Relaxed structures: InSb

In InSb, one In atom in 16 was replaced by Co, Mo or Au. All runs used one cell of 32 atoms, in which the atoms and the lattice relaxed.

Co substituting for In in InSb (F-43m), 1 in 16, spin-polarized, relaxed in r2SCAN:
{"group": "I-43m", "cell": {"a": 13.015}, "sites": [["Co", "2a", 0, 0, 0], ["In", "6b", 0, 0, 0.5], ["In", "24g", 0.0027, 0.2465, 0.7535], ["Sb", "8c", 0.1144, 0.1144, 0.8856], ["Sb", "24g", 0.1255, 0.374, 0.626]]}

Co substituting for In in InSb (F-43m), 1 in 16, spin-polarized, relaxed in PBEsol:
{"group": "I-43m", "cell": {"a": 12.919}, "sites": [["Co", "2a", 0, 0, 0], ["In", "6b", 0, 0, 0.5], ["In", "24g", 0.0027, 0.2457, 0.7543], ["Sb", "8c", 0.1109, 0.1109, 0.8891], ["Sb", "24g", 0.1256, 0.3737, 0.6263]]}

Mo substituting for In in InSb (F-43m), 1 in 16, spin-polarized, relaxed in r2SCAN:
{"group": "I-43m", "cell": {"a": 13.071}, "sites": [["In", "6b", 0, 0, 0.5], ["In", "24g", 0.0001, 0.2483, 0.2483], ["Mo", "2a", 0, 0, 0], ["Sb", "8c", 0.1174, 0.1174, 0.8826], ["Sb", "24g", 0.1246, 0.3741, 0.6259]]}

Mo substituting for In in InSb (F-43m), 1 in 16, spin-polarized, relaxed in PBEsol:
{"group": "I-43m", "cell": {"a": 12.991}, "sites": [["In", "6b", 0, 0, 0.5], ["In", "24g", 0.0002, 0.2481, 0.7519], ["Mo", "2a", 0, 0, 0], ["Sb", "8c", 0.1164, 0.1164, 0.8836], ["Sb", "24g", 0.1247, 0.3742, 0.6258]]}

Au substituting for In in InSb (F-43m), 1 in 16, relaxed in r2SCAN:
{"group": "I-43m", "cell": {"a": 13.061}, "sites": [["Au", "2a", 0, 0, 0], ["In", "6b", 0, 0, 0.5], ["In", "24g", 0.0022, 0.2479, 0.7521], ["Sb", "8c", 0.1185, 0.1185, 0.8815], ["Sb", "24g", 0.1252, 0.1252, 0.374]]}

Au substituting for In in InSb (F-43m), 1 in 16, relaxed in PBEsol:
{"group": "I-43m", "cell": {"a": 12.981}, "sites": [["Au", "2a", 0, 0, 0], ["In", "6b", 0, 0, 0.5], ["In", "24g", 0.0027, 0.248, 0.752], ["Sb", "8c", 0.1182, 0.1182, 0.8818], ["Sb", "24g", 0.1251, 0.1251, 0.3738]]}
